Relaxed structures: Nb3Si

Biaxial strain was applied to Nb3Si in the (001) plane. Positive strain is tensile. The atoms and the rest of the lattice relaxed, so that the only stress is the imposed one.

Nb3Si (Pm-3n), +1% biaxial strain in the (001) plane, relaxed in r2SCAN (our DFT code):
{"group": "P4_2/mmc", "cell": {"a": 5.149, "c": 5.058}, "sites": [["Nb", "2e", 0, 0, 0.25], ["Nb", "4k", 0.2528, 0.5, 0.5], ["Si", "2c", 0, 0.5, 0]]}

Nb3Si (Pm-3n), +1% biaxial strain in the (001) plane, relaxed in PBEsol (our DFT code):
{"group": "P4_2/mmc", "cell": {"a": 5.111, "c": 5.026}, "sites": [["Nb", "2e", 0, 0, 0.25], ["Nb", "4k", 0.2515, 0.5, 0.5], ["Si", "2c", 0, 0.5, 0]]}

Nb3Si (Pm-3n), +1% biaxial strain in the (001) plane, relaxed in mBEEF (VASP):
{"group": "P4_2/mmc", "cell": {"a": 5.112, "c": 5.025}, "sites": [["Nb", "2e", 0, 0, 0.25], ["Nb", "4k", 0.2521, 0.5, 0.5], ["Si", "2c", 0, 0.5, 0]]}

Nb3Si (Pm-3n), +2% biaxial strain in the (001) plane, relaxed in r2SCAN (our DFT code):
{"group": "P4_2/mmc", "cell": {"a": 5.2, "c": 5.027}, "sites": [["Nb", "2e", 0, 0, 0.25], ["Nb", "4k", 0.2544, 0.5, 0.5], ["Si", "2c", 0, 0.5, 0]]}

Nb3Si (Pm-3n), +2% biaxial strain in the (001) plane, relaxed in PBEsol (our DFT code):
{"group": "P4_2/mmc", "cell": {"a": 5.162, "c": 4.994}, "sites": [["Nb", "2e", 0, 0, 0.25], ["Nb", "4k", 0.2528, 0.5, 0.5], ["Si", "2c", 0, 0.5, 0]]}

Nb3Si (Pm-3n), +2% biaxial strain in the (001) plane, relaxed in mBEEF (VASP):
{"group": "P4_2/mmc", "cell": {"a": 5.162, "c": 4.993}, "sites": [["Nb", "2e", 0, 0, 0.25], ["Nb", "4k", 0.2537, 0.5, 0.5], ["Si", "2c", 0, 0.5, 0]]}

Nb3Si (Pm-3n), +3% biaxial strain in the (001) plane, relaxed in r2SCAN (our DFT code):
{"group": "P4_2/mmc", "cell": {"a": 5.251, "c": 4.998}, "sites": [["Nb", "2e", 0, 0, 0.25], ["Nb", "4k", 0.2554, 0.5, 0.5], ["Si", "2c", 0, 0.5, 0]]}

Nb3Si (Pm-3n), +3% biaxial strain in the (001) plane, relaxed in PBEsol (our DFT code):
{"group": "P4_2/mmc", "cell": {"a": 5.212, "c": 4.964}, "sites": [["Nb", "2e", 0, 0, 0.25], ["Nb", "4k", 0.2539, 0.5, 0.5], ["Si", "2c", 0, 0.5, 0]]}

Nb3Si (Pm-3n), +3% biaxial strain in the (001) plane, relaxed in mBEEF (VASP):
{"group": "P4_2/mmc", "cell": {"a": 5.213, "c": 4.963}, "sites": [["Nb", "2e", 0, 0, 0.25], ["Nb", "4k", 0.2549, 0.5, 0.5], ["Si", "2c", 0, 0.5, 0]]}

Nb3Si (Pm-3n), +3% biaxial strain in the (001) plane, other dimensions held, relaxed in r2SCAN (our DFT code):
{"group": "P4_2/mmc", "cell": {"a": 5.251, "c": 5.098}, "sites": [["Nb", "2e", 0, 0, 0.25], ["Nb", "4k", 0.255, 0.5, 0.5], ["Si", "2c", 0, 0.5, 0]]}

Nb3Si (Pm-3n), +3% biaxial strain in the (001) plane, other dimensions held, relaxed in PBEsol (our DFT code):
{"group": "P4_2/mmc", "cell": {"a": 5.212, "c": 5.06}, "sites": [["Nb", "2e", 0, 0, 0.25], ["Nb", "4k", 0.2534, 0.5, 0.5], ["Si", "2c", 0, 0.5, 0]]}

Nb3Si (Pm-3n), +3% biaxial strain in the (001) plane, other dimensions held, relaxed in mBEEF (VASP):
{"group": "P4_2/mmc", "cell": {"a": 5.213, "c": 5.061}, "sites": [["Nb", "2e", 0, 0, 0.25], ["Nb", "4k", 0.2544, 0.5, 0.5], ["Si", "2c", 0, 0.5, 0]]}
